Relaxed structures: SrCl4

In SrCl4, one Cl atom in 24 (site 3 of 4) was replaced by Te or I. All runs used one cell of 30 atoms, in which the atoms and the lattice relaxed.

SrCl4 (P-1), relaxed in PBEsol (GPAW):
{"group": "P-1", "cell": {"a": 5.311, "b": 7.744, "c": 7.759, "alpha": 67.01, "beta": 73.25, "gamma": 84.4}, "sites": [["Cl", "2i", 0.1038, 0.6071, 0.1587], ["Cl", "2i", 0.2145, 0.1679, 0.0072], ["Cl", "2i", 0.2801, 0.8443, 0.4847], ["Cl", "2i", 0.3753, 0.4302, 0.3029], ["Sr", "2i", 0.1567, 0.1052, 0.6795]]}

SrCl4 (P-1), relaxed in WC (SIESTA):
{"group": "P-1", "cell": {"a": 5.29, "b": 7.613, "c": 7.757, "alpha": 66.85, "beta": 75.71, "gamma": 85.83}, "sites": [["Cl", "2i", 0.0984, 0.6119, 0.1535], ["Cl", "2i", 0.2264, 0.1608, 0.0191], ["Cl", "2i", 0.2691, 0.8384, 0.4905], ["Cl", "2i", 0.3803, 0.4356, 0.3028], ["Sr", "2i", 0.1729, 0.1036, 0.6835]]}

Te substituting for Cl (site 3 of 4) in SrCl4 (P-1), 1 in 24, spin-polarized, relaxed in r2SCAN (VASP):
30
Lattice="4.5319 -3.1266 7.4563 -3.5997 4.5956 7.4173 -7.9287 -7.4092 -0.3152" pbc="T T T"
Cl -5.281 -4.317 0.944
Cl -1.377 -0.522 1.037
Te 0.519 -0.13 3.035
Cl -3.16 -3.656 3.124
Cl -6.927 -2.932 4.143
Cl -2.992 0.644 4.088
Cl -5.554 -6.953 4.19
Cl -1.583 -3.138 4.364
Cl -4.942 -2.355 5.949
Cl 0.419 -2.495 6.102
Cl -3.334 -5.922 6.301
Cl -0.84 1.374 6.255
Sr -6.082 -4.957 6.389
Sr -3.535 2.461 6.509
Sr -0.654 -5.08 6.678
Sr -3.476 -8.385 7.786
Sr -6.217 -0.867 8.037
Sr -0.86 -0.891 8.114
Cl -6.124 -7.253 8.252
Cl -3.542 0.252 8.449
Cl -7.429 -3.445 8.482
Cl -2.038 -3.477 8.684
Cl -3.964 -6.543 10.341
Cl -0.1 -2.961 10.292
Cl -5.463 -2.86 10.31
Cl -1.385 0.882 10.6
Cl -3.884 -2.367 11.558
Cl 0.212 1.396 11.836
Cl -5.751 -5.459 13.257
Cl -1.674 -1.739 13.586

Te substituting for Cl (site 3 of 4) in SrCl4 (P-1), 1 in 24, spin-polarized, relaxed in PBEsol (GPAW):
30
Lattice="4.4659 -3.2252 7.2896 -3.6543 4.4367 7.1892 -7.8672 -7.2949 -0.1294" pbc="T T T"
Cl -1.438 -0.485 0.929
Cl -5.244 -4.25 1.027
Te 0.258 -0.149 3.019
Cl -3.168 -3.649 3.154
Cl -2.971 0.541 3.949
Cl -5.611 -7.046 4.239
Cl -6.825 -2.928 4.256
Cl -1.536 -3.162 4.439
Cl -4.919 -2.432 5.907
Cl 0.381 -2.586 6.004
Cl -0.873 1.241 6.091
Cl -3.348 -5.997 6.245
Sr -6.051 -5.028 6.333
Sr -3.565 2.298 6.294
Sr -0.669 -5.19 6.545
Sr -3.499 -8.376 7.813
Sr -6.246 -0.91 7.936
Sr -0.921 -0.953 7.981
Cl -6.124 -7.245 8.225
Cl -3.574 0.174 8.259
Cl -7.456 -3.484 8.352
Cl -2.109 -3.546 8.479
Cl -0.217 -3.116 9.97
Cl -5.578 -3 10.017
Cl -3.982 -6.596 10.246
Cl -1.441 0.831 10.334
Cl -3.944 -2.551 11.315
Cl 0.216 1.249 11.625
Cl -5.758 -5.626 13.117
Cl -1.755 -1.985 13.268

Te substituting for Cl (site 3 of 4) in SrCl4 (P-1), 1 in 24, spin-polarized, relaxed in WC (SIESTA):
30
Lattice="4.5202 -3.3268 7.1989 -3.6914 4.5469 7.0788 -7.7322 -7.2612 -0.1503" pbc="T T T"
Cl -1.501 -0.533 0.836
Cl -5.201 -4.215 1.033
Te 0.251 -0.172 2.936
Cl -3.135 -3.668 3.157
Cl -2.941 0.588 3.83
Cl -5.427 -6.983 4.124
Cl -6.704 -2.84 4.201
Cl -1.443 -3.164 4.424
Cl -4.772 -2.332 5.872
Cl -0.834 1.248 5.945
Cl 0.505 -2.564 5.958
Cl -3.176 -6.03 6.128
Sr -5.865 -4.969 6.236
Sr -3.522 2.375 6.169
Sr -0.492 -5.213 6.512
Sr -3.408 -8.446 7.647
Sr -6.26 -0.842 7.832
Sr -0.949 -0.934 7.851
Cl -5.999 -7.214 8.114
Cl -7.443 -3.453 8.167
Cl -3.575 0.281 8.174
Cl -2.13 -3.554 8.301
Cl -0.201 -3.159 9.778
Cl -5.537 -2.972 9.865
Cl -3.85 -6.633 10.106
Cl -1.438 0.89 10.205
Cl -3.857 -2.516 11.154
Cl 0.277 1.294 11.486
Cl -5.527 -5.599 12.978
Cl -1.668 -2.028 13.043

I substituting for Cl (site 3 of 4) in SrCl4 (P-1), 1 in 24, relaxed in r2SCAN (VASP) (doubtful):
30
Lattice="4.5516 -3.1415 7.432 -3.6541 4.5689 7.393 -7.9614 -7.3537 -0.2781" pbc="T T T"
Cl -5.314 -4.293 0.946
Cl -1.437 -0.477 1.09
I 0.535 -0.165 2.921
Cl -3.18 -3.603 3.11
Cl -5.578 -6.956 4.143
Cl -3.077 0.657 4.133
Cl -6.971 -2.914 4.163
Cl -1.597 -3.102 4.357
Cl -4.997 -2.342 5.926
Cl 0.406 -2.49 6.077
Cl -3.374 -5.935 6.217
Cl -0.888 1.386 6.297
Sr -6.129 -4.959 6.363
Sr -0.682 -5.08 6.633
Sr -3.569 2.465 6.574
Sr -3.495 -8.326 7.792
Sr -6.274 -0.858 8.03
Sr -0.893 -0.905 8.104
Cl -6.16 -7.24 8.235
Cl -7.399 -3.46 8.5
Cl -3.589 0.228 8.464
Cl -2.069 -3.493 8.635
Cl -4 -6.547 10.339
Cl -0.147 -2.959 10.311
Cl -5.471 -2.864 10.266
Cl -1.419 0.834 10.603
Cl -3.895 -2.359 11.535
Cl 0.185 1.351 11.83
Cl -5.813 -5.428 13.266
Cl -1.704 -1.706 13.621

I substituting for Cl (site 3 of 4) in SrCl4 (P-1), 1 in 24, relaxed in PBEsol (GPAW):
30
Lattice="4.4836 -3.2318 7.2643 -3.7101 4.4509 7.1885 -7.8782 -7.249 -0.1163" pbc="T T T"
Cl -5.274 -4.211 1.017
Cl -1.486 -0.439 0.985
I 0.463 -0.233 2.794
Cl -3.176 -3.573 3.123
Cl -3.069 0.599 4.031
Cl -5.536 -7.008 4.195
Cl -6.871 -2.914 4.267
Cl -1.54 -3.096 4.408
Cl -4.982 -2.398 5.896
Cl 0.377 -2.546 5.98
Cl -0.935 1.269 6.139
Cl -3.38 -5.968 6.174
Sr -6.107 -5.012 6.313
Sr -3.601 2.337 6.392
Sr -0.685 -5.157 6.498
Sr -3.513 -8.305 7.778
Sr -6.318 -0.872 7.935
Sr -0.965 -0.953 7.977
Cl -6.152 -7.225 8.196
Cl -3.635 0.156 8.292
Cl -2.125 -3.551 8.443
Cl -7.455 -3.471 8.368
Cl -0.256 -3.079 10.013
Cl -5.579 -2.961 9.994
Cl -4.018 -6.621 10.24
Cl -1.492 0.754 10.369
Cl -3.947 -2.491 11.294
Cl 0.171 1.219 11.634
Cl -5.815 -5.546 13.109
Cl -1.793 -1.904 13.31

I substituting for Cl (site 3 of 4) in SrCl4 (P-1), 1 in 24, relaxed in WC (SIESTA):
30
Lattice="4.5308 -3.2924 7.1327 -3.7403 4.5836 7.0718 -7.7862 -7.2563 -0.1614" pbc="T T T"
Cl -1.54 -0.462 0.924
Cl -5.255 -4.216 0.999
I 0.451 -0.239 2.741
Cl -3.158 -3.588 3.066
Cl -3.038 0.675 3.942
Cl -5.398 -6.989 4.061
Cl -6.785 -2.836 4.159
Cl -1.467 -3.091 4.336
Cl -4.868 -2.309 5.806
Cl 0.483 -2.521 5.89
Cl -3.253 -5.981 6.006
Cl -0.906 1.324 6
Sr -5.971 -4.954 6.173
Sr -3.565 2.451 6.295
Sr -0.552 -5.165 6.414
Sr -3.45 -8.37 7.542
Sr -0.991 -0.926 7.812
Sr -6.341 -0.807 7.782
Cl -6.066 -7.215 8.014
Cl -2.143 -3.547 8.246
Cl -7.456 -3.44 8.164
Cl -3.647 0.243 8.171
Cl -0.235 -3.078 9.814
Cl -5.552 -2.92 9.809
Cl -3.927 -6.634 10.009
Cl -1.504 0.844 10.186
Cl -3.875 -2.429 11.098
Cl 0.217 1.31 11.434
Cl -5.637 -5.485 12.867
Cl -1.719 -1.865 13.05
